Relaxed structures: GaN

In GaN, one Ga atom in 27 was replaced by B, Zr or Nb. All runs used one cell of 54 atoms, in which the atoms and the lattice relaxed.

B substituting for Ga in GaN (Fm-3m), 1 in 27, relaxed in r2SCAN:
{"group": "R3m", "cell": {"a": 8.938, "c": 22.057}, "sites": [["B", "3a", 0, 0, 0.0397], ["Ga", "3a", 0, 0, 0.3345], ["Ga", "3a", 0, 0, 0.6674], ["Ga", "9b", 0.1069, 0.2138, 0.8935], ["Ga", "9b", 0.1102, 0.2205, 0.5562], ["Ga", "9b", 0.1105, 0.5552, 0.8904], ["Ga", "9b", 0.2164, 0.1082, 0.4469], ["Ga", "9b", 0.2176, 0.4351, 0.7821], ["Ga", "9b", 0.2218, 0.4436, 0.4447], ["Ga", "18c", 0.0088, 0.3378, 0.6657], ["N", "3a", 0, 0, 0.1694], ["N", "3a", 0, 0, 0.5045], ["N", "3a", 0, 0, 0.8327], ["N", "9b", 0.0954, 0.1908, 0.0495], ["N", "9b", 0.1094, 0.2188, 0.3908], ["N", "9b", 0.1103, 0.5551, 0.3888], ["N", "9b", 0.2142, 0.4285, 0.6046], ["N", "9b", 0.2204, 0.4407, 0.2797], ["N", "9b", 0.2209, 0.4418, 0.9459], ["N", "18c", 0.0007, 0.338, 0.8309]]}

B substituting for Ga in GaN (Fm-3m), 1 in 27, relaxed in PBEsol:
{"group": "R3m", "cell": {"a": 8.944, "c": 22.07}, "sites": [["B", "3a", 0, 0, 0.0388], ["Ga", "3a", 0, 0, 0.3342], ["Ga", "3a", 0, 0, 0.6675], ["Ga", "9b", 0.1071, 0.2142, 0.8935], ["Ga", "9b", 0.1102, 0.2203, 0.5562], ["Ga", "9b", 0.1102, 0.5551, 0.8905], ["Ga", "9b", 0.2166, 0.1083, 0.4467], ["Ga", "9b", 0.2178, 0.4357, 0.7822], ["Ga", "9b", 0.2219, 0.4439, 0.4449], ["Ga", "18c", 0.0086, 0.3376, 0.6659], ["N", "3a", 0, 0, 0.1687], ["N", "3a", 0, 0, 0.5052], ["N", "3a", 0, 0, 0.8329], ["N", "9b", 0.0954, 0.1908, 0.0487], ["N", "9b", 0.1092, 0.2185, 0.3908], ["N", "9b", 0.1103, 0.5551, 0.3891], ["N", "9b", 0.214, 0.4281, 0.6045], ["N", "9b", 0.2201, 0.4403, 0.2803], ["N", "9b", 0.2211, 0.4422, 0.9457], ["N", "18c", 0.0007, 0.3383, 0.8309]]}

Zr substituting for Ga in GaN (Fm-3m), 1 in 27, relaxed in r2SCAN:
{"group": "Fm-3m", "cell": {"a": 12.747}, "sites": [["Ga", "24e", 0, 0, 0.3334], ["Ga", "32f", 0.1667, 0.1667, 0.3333], ["Ga", "48h", 0, 0.1693, 0.1693], ["N", "4b", 0, 0, 0.5], ["N", "24e", 0, 0, 0.1712], ["N", "32f", 0.1663, 0.1663, 0.1663], ["N", "48i", 0, 0.1667, 0.3333], ["Zr", "4a", 0, 0, 0]]}

Zr substituting for Ga in GaN (Fm-3m), 1 in 27, relaxed in PBEsol:
{"group": "Fm-3m", "cell": {"a": 12.748}, "sites": [["Ga", "24e", 0, 0, 0.3334], ["Ga", "32f", 0.1667, 0.1667, 0.3333], ["Ga", "48h", 0, 0.1691, 0.1691], ["N", "4b", 0, 0, 0.5], ["N", "24e", 0, 0, 0.1709], ["N", "32f", 0.1662, 0.1662, 0.1662], ["N", "48i", 0, 0.1666, 0.3334], ["Zr", "4a", 0, 0, 0]]}

Nb substituting for Ga in GaN (Fm-3m), 1 in 27, spin-polarized, relaxed in r2SCAN:
{"group": "Fm-3m", "cell": {"a": 12.733}, "sites": [["Ga", "24e", 0, 0, 0.3338], ["Ga", "32f", 0.1667, 0.1667, 0.3333], ["Ga", "48h", 0, 0.1689, 0.1689], ["N", "4b", 0, 0, 0.5], ["N", "24e", 0, 0, 0.1683], ["N", "32f", 0.1662, 0.1662, 0.1662], ["N", "48i", 0, 0.1664, 0.3336], ["Nb", "4a", 0, 0, 0]]}

Nb substituting for Ga in GaN (Fm-3m), 1 in 27, spin-polarized, relaxed in PBEsol:
{"group": "Fm-3m", "cell": {"a": 12.74}, "sites": [["Ga", "24e", 0, 0, 0.3338], ["Ga", "32f", 0.1666, 0.1666, 0.3334], ["Ga", "48h", 0, 0.1688, 0.1688], ["N", "4b", 0, 0, 0.5], ["N", "24e", 0, 0, 0.1673], ["N", "32f", 0.166, 0.166, 0.166], ["N", "48i", 0, 0.1663, 0.3337], ["Nb", "4a", 0, 0, 0]]}
